Computed properties of CaAuP (P-6m2)

This crystal was modelled from SrAuP (P-6m2) by replacing Sr by Ca.

Method
VASP relaxed the cell in r2SCAN, with PBE PAW potentials (P, Ca_sv, Au), a 520 eV cutoff, Gaussian smearing of 0.1 eV. A copy was also relaxed with PBEsol (VASP) and the machine-learned potential PET-OMat-S.

Computing times, on virtual CPUs of a shared AMD EPYC server
Method | k-points | One run
r2SCAN (VASP) | 8×8×3 | not given
r2SCAN (GPAW) | 8×8×3 | 11 min on 8 CPUs
PBEsol (VASP) | 8×8×3 | not given
r2SCAN-L (VASP) | 8×8×3 | not given
HSE06 (VASP) | 8×8×4 | not given
PET-OMat-S | n/a | under 1 s on 1 CPU
One run is the wall time to compute the 9-atom cell from scratch, at fixed geometry with those k-points, plus any analysis of its bands, orbitals and charges, which differs between methods. HSE06 (VASP) takes its exact exchange from every second k-point along each axis.

The formation energy's elemental references include orthorhombic P. The density of states is a broadened average over interpolated bands, and can be 20% or more from the value at the Fermi level itself.

Structure
The crystal is hexagonal (P-6m2). Its primitive cell in POSCAR format:
CaAuP
1.0
4.2464 0 0
-2.1232 3.6775 0
0 0 12.0085
P Ca Au
3 3 3
Direct
0.6667 0.3333 0.5
0.3333 0.6667 0.1725
0.3333 0.6667 0.8275
0 0 0
0 0 0.3338
0 0 0.6662
0.3333 0.6667 0.5
0.6667 0.3333 0.1629
0.6667 0.3333 0.8371

Properties
Property | r2SCAN | PBEsol | PET-OMat-S
Formation energy (eV/atom) | −1.007 | n/a | −0.889
Volume per atom (Å³) | 20.84 | 20.28 | 21.24
Bulk modulus (GPa) | n/a | n/a | 70
Density of states at E_F (states/eV per atom) | 0.21 | 0.25 | n/a

It has no band gap in r2SCAN. It has none in HSE06 either.

Stability
At 0 K, PET-OMat-S finds no imaginary vibration in a supercell of 36 atoms.